Relaxed structures: Zr

One point defect at a time was put into pure Zr: Zr interstitial; H interstitial; O interstitial. The perfect cell has 27 atoms. Its lattice was held, and the atoms relaxed.

A neutral Zr interstitial in Zr (Fm-3m), 27-atom cell, relaxed in PBEsol (VASP):
{"group": "Fm-3m", "cell": {"a": 13.392}, "sites": [["Zr", "4a", 0, 0, 0], ["Zr", "4b", 0, 0, 0.5], ["Zr", "24e", 0, 0, 0.3082], ["Zr", "32f", 0.1666, 0.1666, 0.3334], ["Zr", "48h", 0, 0.1661, 0.1661]]}

A neutral H interstitial in Zr (Fm-3m), 27-atom cell, relaxed in PBEsol (VASP):
{"group": "Fm-3m", "cell": {"a": 13.392}, "sites": [["H", "4b", 0, 0, 0.5], ["Zr", "4a", 0, 0, 0], ["Zr", "24e", 0, 0, 0.3313], ["Zr", "32f", 0.1668, 0.1668, 0.3332], ["Zr", "48h", 0, 0.1663, 0.1663]]}

A neutral O interstitial in Zr (Fm-3m), 27-atom cell, relaxed in PBEsol (VASP):
{"group": "Fm-3m", "cell": {"a": 13.392}, "sites": [["O", "4b", 0, 0, 0.5], ["Zr", "4a", 0, 0, 0], ["Zr", "24e", 0, 0, 0.3319], ["Zr", "32f", 0.1672, 0.1672, 0.3328], ["Zr", "48h", 0, 0.1664, 0.1664]]}
